Relaxed structures: Ta5W2CN6

The amount of Nb in Ta5W2CN6 was varied, by putting it in place of one Ta atom (site 3 of 5) in cells of 42 and 14 atoms. In each cell the atoms and the lattice relaxed.

Nb substituting for Ta (site 3 of 5) in Ta5W2CN6 (P3m1), 6.67% Nb, relaxed in r2SCAN:
{"group": "P31m", "cell": {"a": 5.09, "c": 20.037}, "sites": [["C", "3c", 0, 0.6652, 0.715], ["N", "3c", 0, 0.6643, 0.5681], ["N", "3c", 0, 0.6666, 0.143], ["N", "3c", 0, 0.6667, 0.0044], ["N", "3c", 0, 0.6667, 0.2821], ["N", "3c", 0, 0.6667, 0.4253], ["N", "3c", 0, 0.6668, 0.8622], ["Nb", "1a", 0, 0, 0.6437], ["Ta", "1a", 0, 0, 0.3549], ["Ta", "1a", 0, 0, 0.499], ["Ta", "1a", 0, 0, 0.7854], ["Ta", "1a", 0, 0, 0.9309], ["Ta", "2b", "1/3", "2/3", 0.3549], ["Ta", "2b", "1/3", "2/3", 0.4988], ["Ta", "2b", "1/3", "2/3", 0.644], ["Ta", "2b", "1/3", "2/3", 0.7856], ["Ta", "2b", "1/3", "2/3", 0.9309], ["W", "1a", 0, 0, 0.0733], ["W", "1a", 0, 0, 0.2124], ["W", "2b", "1/3", "2/3", 0.0733], ["W", "2b", "1/3", "2/3", 0.2124]]}

Nb substituting for Ta (site 3 of 5) in Ta5W2CN6 (P3m1), 6.67% Nb, relaxed in PBEsol:
{"group": "P31m", "cell": {"a": 5.065, "c": 19.95}, "sites": [["C", "3c", 0, 0.6657, 0.7149], ["N", "3c", 0, 0.6647, 0.5685], ["N", "3c", 0, 0.6666, 0.1429], ["N", "3c", 0, 0.6667, 0.0037], ["N", "3c", 0, 0.6667, 0.2826], ["N", "3c", 0, 0.6668, 0.8615], ["N", "3c", 0, 0.6668, 0.4258], ["Nb", "1a", 0, 0, 0.6435], ["Ta", "1a", 0, 0, 0.3551], ["Ta", "1a", 0, 0, 0.4991], ["Ta", "1a", 0, 0, 0.7856], ["Ta", "1a", 0, 0, 0.9308], ["Ta", "2b", "1/3", "2/3", 0.355], ["Ta", "2b", "1/3", "2/3", 0.4989], ["Ta", "2b", "1/3", "2/3", 0.6437], ["Ta", "2b", "1/3", "2/3", 0.7858], ["Ta", "2b", "1/3", "2/3", 0.9308], ["W", "1a", 0, 0, 0.0732], ["W", "1a", 0, 0, 0.2125], ["W", "2b", "1/3", "2/3", 0.0732], ["W", "2b", "1/3", "2/3", 0.2125]]}

Nb substituting for Ta (site 3 of 5) in Ta5W2CN6 (P3m1), 6.67% Nb, relaxed in r2SCAN+SOC:
{"group": "P31m", "cell": {"a": 5.087, "c": 20.046}, "sites": [["C", "3c", 0, 0.6652, 0.715], ["N", "3c", 0, 0.6643, 0.5683], ["N", "3c", 0, 0.6666, 0.143], ["N", "3c", 0, 0.6667, 0.0039], ["N", "3c", 0, 0.6667, 0.2825], ["N", "3c", 0, 0.6667, 0.4256], ["N", "3c", 0, 0.6668, 0.8618], ["Nb", "1a", 0, 0, 0.6437], ["Ta", "1a", 0, 0, 0.3552], ["Ta", "1a", 0, 0, 0.4992], ["Ta", "1a", 0, 0, 0.7853], ["Ta", "1a", 0, 0, 0.9306], ["Ta", "2b", "1/3", "2/3", 0.3552], ["Ta", "2b", "1/3", "2/3", 0.499], ["Ta", "2b", "1/3", "2/3", 0.644], ["Ta", "2b", "1/3", "2/3", 0.7855], ["Ta", "2b", "1/3", "2/3", 0.9306], ["W", "1a", 0, 0, 0.0731], ["W", "1a", 0, 0, 0.2126], ["W", "2b", "1/3", "2/3", 0.0731], ["W", "2b", "1/3", "2/3", 0.2126]]}

Nb substituting for Ta (site 3 of 5) in Ta5W2CN6 (P3m1), 6.67% Nb, relaxed in HSE06:
{"group": "P31m", "cell": {"a": 5.074, "c": 19.95}, "sites": [["C", "3c", 0, 0.6657, 0.7149], ["N", "3c", 0, 0.6648, 0.5681], ["N", "3c", 0, 0.6666, 0.1431], ["N", "3c", 0, 0.6667, 0.0049], ["N", "3c", 0, 0.6667, 0.2817], ["N", "3c", 0, 0.6668, 0.425], ["N", "3c", 0, 0.6668, 0.8626], ["Nb", "1a", 0, 0, 0.6437], ["Ta", "1a", 0, 0, 0.3547], ["Ta", "1a", 0, 0, 0.499], ["Ta", "1a", 0, 0, 0.7855], ["Ta", "1a", 0, 0, 0.9311], ["Ta", "2b", "1/3", "2/3", 0.3546], ["Ta", "2b", "1/3", "2/3", 0.4987], ["Ta", "2b", "1/3", "2/3", 0.6439], ["Ta", "2b", "1/3", "2/3", 0.7857], ["Ta", "2b", "1/3", "2/3", 0.9311], ["W", "1a", 0, 0, 0.0736], ["W", "1a", 0, 0, 0.2122], ["W", "2b", "1/3", "2/3", 0.0736], ["W", "2b", "1/3", "2/3", 0.2122]]}

Nb substituting for Ta (site 3 of 5) in Ta5W2CN6 (P3m1), 20% Nb, relaxed in r2SCAN:
14
Lattice="2.9398 0 0 -1.4699 2.5459 0 0 0 20.0322" pbc="T T T"
Ta 0 1.697 1.384
N 0 0 2.762
Ta 0 1.697 4.295
C 0 0 5.703
Nb 0 1.697 7.135
N 0 0 8.66
Ta 0 1.697 10.036
N 0 0 11.512
Ta 0 1.697 12.922
N 0 0 14.38
W 0 1.697 15.78
N 0 0 17.166
W 0 1.697 18.56
N 0 0 19.946

Nb substituting for Ta (site 3 of 5) in Ta5W2CN6 (P3m1), 20% Nb, relaxed in PBEsol:
14
Lattice="2.9257 0 0 -1.4628 2.5337 0 0 0 19.9344" pbc="T T T"
Ta 0 1.689 1.378
N 0 0 2.76
Ta 0 1.689 4.271
C 0 0 5.68
Nb 0 1.689 7.106
N 0 0 8.608
Ta 0 1.689 9.986
N 0 0 11.447
Ta 0 1.689 12.858
N 0 0 14.302
W 0 1.689 15.703
N 0 0 17.083
W 0 1.689 18.471
N 0 0 19.857

Nb substituting for Ta (site 3 of 5) in Ta5W2CN6 (P3m1), 20% Nb, relaxed in r2SCAN+SOC:
14
Lattice="2.9379 0 0 -1.469 2.5443 0 0 0 20.0423" pbc="T T T"
Ta 0 1.696 1.389
N 0 0 2.768
Ta 0 1.696 4.298
C 0 0 5.706
Nb 0 1.696 7.138
N 0 0 8.662
Ta 0 1.696 10.039
N 0 0 11.513
Ta 0 1.696 12.924
N 0 0 14.381
W 0 1.696 15.783
N 0 0 17.176
W 0 1.696 18.575
N 0 0 19.963

Nb substituting for Ta (site 3 of 5) in Ta5W2CN6 (P3m1), 20% Nb, relaxed in HSE06:
14
Lattice="2.9284 0 0 -1.4642 2.5361 0 0 0 19.9566" pbc="T T T"
Ta 0 1.691 1.378
N 0 0 2.749
Ta 0 1.691 4.28
C 0 0 5.69
Nb 0 1.691 7.11
N 0 0 8.621
Ta 0 1.691 9.997
N 0 0 11.47
Ta 0 1.691 12.873
N 0 0 14.325
W 0 1.691 15.724
N 0 0 17.101
W 0 1.691 18.486
N 0 0 19.87
